Relaxed structures: BaAg2SnS3Se

In BaAg2SnS3Se, one Ag atom in 8 (site 2 of 2) was replaced by Mn, Cu or Hg. All runs used one cell of 32 atoms, in which the atoms and the lattice relaxed.

Mn substituting for Ag (site 2 of 2) in BaAg2SnS3Se (P1), 1 in 8, spin-polarized, relaxed in r2SCAN:
32
Lattice="-7.6194 6.4087 0.1351 0.4553 -0.2796 10.1027 8.8371 3.3412 -5.0644" pbc="T T T"
Sn 1.677 6.157 -2.663
Ba 5.441 2.854 -2.509
S 4.167 5.841 -2.491
S 1.038 8.619 -2.136
Se 0.864 4.984 -0.469
Ag 2.011 2.319 -0.018
Ag 5.072 6.288 0.018
Ag -1.139 6.433 0.056
Mn 1.073 9.009 0.137
Ag -7.556 6.405 0.258
S -1.705 1.623 0.55
S -2.869 8.059 0.611
S 1.66 2.475 2.414
Sn 5.681 2.75 2.412
Sn -0.738 2.657 2.508
S 0.469 8.947 2.461
S -1.408 4.966 2.648
S 5.051 5.073 2.581
Ba 1.796 5.803 2.649
Ba -4.53 5.864 2.628
Se 4.922 1.549 4.502
Se -1.516 1.53 4.657
Ag 2.9 3.002 5.062
Ag -1.569 5.183 5.112
Ag 4.928 5.299 5.114
S 1.073 4.528 5.548
S -5.424 4.814 5.679
S -2.002 5.57 7.517
S 2.654 1.7 7.65
Ba -0.514 2.632 7.71
Sn -4.393 5.779 7.663
Se -5.225 4.533 9.718

Mn substituting for Ag (site 2 of 2) in BaAg2SnS3Se (P1), 1 in 8, spin-polarized, relaxed in PBEsol:
32
Lattice="-7.4838 6.2472 0.1394 0.4163 -0.2997 9.9631 8.7162 3.2963 -5.031" pbc="T T T"
Ba 5.348 2.768 -2.489
S 4.126 5.763 -2.483
Sn 1.692 5.958 -2.522
S 1.023 8.297 -2.195
Se 0.844 4.791 -0.407
Ag 2.011 2.189 -0.016
Ag 5.074 6.16 -0.003
Ag -1.045 6.361 0.078
Mn 1.073 8.68 0.08
S -1.747 1.563 0.495
S -2.858 7.851 0.572
S 0.522 8.737 2.341
S 1.668 2.455 2.391
Sn 5.583 2.721 2.363
Sn -0.743 2.598 2.454
S 4.968 5.071 2.473
S -1.374 4.929 2.634
Ba 1.801 5.735 2.604
Ba -4.479 5.752 2.623
Se 4.794 1.515 4.467
Se -1.455 1.347 4.572
Ag 2.807 2.968 4.999
Ag -1.589 5.093 5.048
Ag 4.831 5.188 4.985
Ag 1.636 9.237 5.053
S -5.431 4.638 5.529
S 1.077 4.56 5.511
S -1.883 5.428 7.434
S 2.584 1.69 7.521
Sn -4.312 5.58 7.524
Ba -0.533 2.512 7.562
Se -5.153 4.401 9.654

Cu substituting for Ag (site 2 of 2) in BaAg2SnS3Se (P1), 1 in 8, relaxed in r2SCAN:
32
Lattice="-7.6343 6.4308 -0.0134 0.5132 -0.4502 10.1011 8.7976 3.405 -5.0658" pbc="T T T"
S 4.02 5.946 -2.669
Ba 5.424 2.85 -2.488
Sn 1.624 6.13 -2.545
S 0.985 8.434 -2.185
Se 0.809 4.875 -0.505
Ag 5.197 6.403 -0.101
Ag 2.047 2.271 -0.021
Ag -1.102 6.486 -0.003
Cu 1.12 8.512 0.055
S -1.722 1.611 0.507
S -2.944 8.026 0.475
S 0.484 8.9 2.155
S 1.643 2.495 2.426
Sn 5.715 2.683 2.375
Sn -0.758 2.668 2.461
S 5.069 5.002 2.54
S -1.381 4.995 2.568
Ba 1.843 5.828 2.561
Ba -4.591 5.9 2.565
Se -1.576 1.489 4.533
Se 4.927 1.533 4.5
Ag 2.877 2.986 5.031
Ag -1.564 5.239 5.014
Ag 4.908 5.18 5.004
S -5.351 4.627 5.571
S 1.164 4.66 5.594
S -1.945 5.476 7.434
Sn -4.341 5.669 7.512
S 2.69 1.566 7.605
Ba -0.515 2.452 7.565
Se -5.159 4.484 9.606
Ag 0.521 -0.406 10.011

Cu substituting for Ag (site 2 of 2) in BaAg2SnS3Se (P1), 1 in 8, relaxed in PBEsol:
32
Lattice="-7.5162 6.3301 -0.0001 0.5047 -0.4233 9.9514 8.6563 3.3353 -4.985" pbc="T T T"
S 3.991 5.86 -2.614
Sn 1.586 6.043 -2.5
Ba 5.324 2.81 -2.438
S 0.947 8.348 -2.135
Se 0.795 4.775 -0.453
Ag 5.122 6.282 -0.14
Ag 2.004 2.202 -0.02
Ag -1.068 6.394 0.039
Cu 1.128 8.347 0.081
S -1.726 1.562 0.475
S -2.922 7.877 0.464
S 0.506 8.776 2.162
S 1.666 2.471 2.397
Sn -0.741 2.617 2.425
Sn 5.608 2.655 2.35
S -1.372 4.95 2.542
S 4.975 4.979 2.506
Ba 1.813 5.739 2.554
Ba -4.533 5.82 2.554
Se -1.537 1.424 4.506
Se 4.835 1.487 4.475
Ag 4.848 5.088 4.943
Ag 2.818 2.938 4.978
Ag -1.538 5.16 4.956
S -5.272 4.525 5.49
S 1.111 4.575 5.498
S -1.864 5.428 7.348
Sn -4.266 5.583 7.43
S 2.629 1.586 7.49
Ba -0.524 2.457 7.468
Se -5.088 4.402 9.527
Ag 0.464 -0.375 9.675

Cu substituting for Ag (site 2 of 2) in BaAg2SnS3Se (P1), 1 in 8, relaxed in HSE06:
32
Lattice="-7.6674 6.4499 -0.0445 0.5356 -0.4764 10.1249 8.8296 3.4322 -5.0676" pbc="T T T"
S 4.012 5.981 -2.683
Sn 1.625 6.167 -2.556
Ba 5.459 2.858 -2.486
S 1.002 8.464 -2.217
Se 0.8 4.908 -0.531
Ag 5.186 6.384 -0.137
Ag 2.096 2.33 -0.018
Ag -1.202 6.402 -0.018
Cu 1.143 8.581 0.039
S -1.713 1.62 0.519
S -2.936 8.058 0.47
S 0.477 8.932 2.166
S 1.642 2.503 2.425
Sn 5.752 2.686 2.397
Sn -0.749 2.666 2.465
Ba 1.866 5.835 2.55
Ba -4.613 5.912 2.542
S -1.369 4.986 2.568
S 5.119 4.997 2.557
Se -1.581 1.49 4.527
Se 4.947 1.537 4.507
Ag 9.313 2.963 4.885
Ag 2.871 2.95 5.049
Ag 4.997 5.232 5.02
Ag -1.506 5.305 5.012
S -5.332 4.627 5.578
S 1.201 4.672 5.611
S -1.95 5.479 7.431
Sn -4.337 5.668 7.51
S 2.732 1.538 7.637
Ba -0.5 2.444 7.564
Se -5.17 4.488 9.588

Hg substituting for Ag (site 2 of 2) in BaAg2SnS3Se (P1), 1 in 8, relaxed in r2SCAN:
32
Lattice="-7.6464 6.3904 0.1869 0.3646 -0.3102 10.2061 8.9028 3.3352 -5.2098" pbc="T T T"
S 4.076 5.854 -2.67
S 1.092 8.384 -2.69
Ba 5.488 2.841 -2.558
Sn 1.681 6.044 -2.645
Se 0.859 4.898 -0.52
Ag 2.038 2.234 -0.023
Ag -1.261 6.291 0.076
Hg 0.651 8.414 0.057
S 4.725 1.644 0.533
S -1.735 1.683 0.609
S 1.626 2.528 2.418
Sn -0.768 2.728 2.544
Sn 5.68 2.697 2.497
S 5.054 5.018 2.586
Ba 1.852 5.88 2.614
S -1.384 5.055 2.673
Ba -4.607 5.877 2.704
S 0.442 8.945 2.782
Se 4.816 1.529 4.572
Se -1.596 1.577 4.658
Ag 2.818 3.025 5.085
Ag 4.898 5.33 5.074
Ag -3.632 3.041 5.195
Ag -1.57 5.307 5.174
Ag 1.563 9.345 5.167
S 1.08 4.647 5.638
S -5.349 4.706 5.752
S -1.98 5.573 7.648
S 2.626 1.68 7.712
Sn -4.384 5.753 7.711
Ba -0.609 2.526 7.761
Se -5.208 4.602 9.8

Hg substituting for Ag (site 2 of 2) in BaAg2SnS3Se (P1), 1 in 8, relaxed in PBEsol:
32
Lattice="-7.5058 6.2788 0.2322 0.3329 -0.2574 10.0374 8.7615 3.2644 -5.1311" pbc="T T T"
S 4.069 5.753 -2.611
Sn 1.667 5.953 -2.572
S 1.118 8.312 -2.612
Ba 5.413 2.783 -2.491
Se 0.86 4.762 -0.455
Ag 2.027 2.202 -0.019
Ag -1.312 6.102 0.089
Hg 0.58 8.172 0.089
S 4.592 1.612 0.496
S -1.729 1.625 0.602
S 1.644 2.515 2.402
Sn 5.597 2.677 2.444
Sn -0.756 2.683 2.538
S -1.373 5.018 2.634
S 4.947 5 2.554
Ba 1.804 5.819 2.584
Ba -4.516 5.801 2.703
S 0.51 8.868 2.769
Se 4.742 1.503 4.531
Se -1.581 1.541 4.657
Ag 2.752 3.001 4.992
Ag 4.787 5.242 5.002
Ag -3.573 3.02 5.131
Ag -1.531 5.236 5.12
Ag 1.535 9.232 5.113
S 1.025 4.605 5.537
S -5.288 4.641 5.637
S 2.559 1.748 7.571
S -1.921 5.518 7.579
Sn -4.333 5.701 7.596
Ba -0.614 2.536 7.662
Se -5.157 4.548 9.697

Hg substituting for Ag (site 2 of 2) in BaAg2SnS3Se (P1), 1 in 8, relaxed in HSE06:
32
Lattice="-7.6828 6.4073 0.1544 0.3901 -0.3348 10.2149 8.9446 3.3694 -5.2005" pbc="T T T"
S 4.08 5.893 -2.665
Sn 1.694 6.059 -2.654
S 1.071 8.383 -2.691
Ba 5.501 2.869 -2.587
Se 0.858 4.949 -0.534
Ag 2.122 2.318 -0.019
Ag 5.227 6.317 -0.019
Ag -1.232 6.357 0.048
Hg 0.764 8.568 0.042
S 4.785 1.665 0.541
S -1.732 1.71 0.599
S 1.621 2.529 2.417
Sn -0.766 2.745 2.527
Sn 5.704 2.704 2.511
S 5.112 5.022 2.584
Ba 1.889 5.878 2.627
S -1.362 5.066 2.676
Ba -4.617 5.877 2.669
S 0.42 8.923 2.751
Se 4.826 1.529 4.561
Se -1.607 1.567 4.615
Ag 2.766 2.932 5.082
Ag 5.051 5.485 5.079
Ag -1.503 5.377 5.166
Ag 1.467 9.235 5.158
S 1.117 4.64 5.654
S -5.359 4.706 5.766
S -1.977 5.583 7.625
S 2.667 1.649 7.729
Sn -4.371 5.748 7.709
Ba -0.592 2.51 7.757
Se -5.216 4.597 9.78
